Relaxed structures: Hg2AsF

In Hg2AsF at 2 GPa, every Hg atom was replaced by Zn or Cd. Each began in the structure of Hg2AsF, and the atoms and the lattice relaxed at 2 GPa within its symmetry.

Zn2AsF (R3m), at 2 GPa, relaxed in PBE (Quantum ESPRESSO) (doubtful):
{"group": "R3m", "cell": {"a": 4.196, "c": 13.106}, "sites": [["As", "3a", 0, 0, 0.3582], ["F", "3a", 0, 0, 0.845], ["Zn", "3a", 0, 0, 0.0021], ["Zn", "3a", 0, 0, 0.5446]]}

Cd2AsF (R3m), at 2 GPa, relaxed in PBE (Quantum ESPRESSO):
{"group": "R3m", "cell": {"a": 4.509, "c": 13.384}, "sites": [["As", "3a", 0, 0, 0.6633], ["Cd", "3a", 0, 0, 0.4628], ["Cd", "3a", 0, 0, 0.9708], ["F", "3a", 0, 0, 0.1531]]}
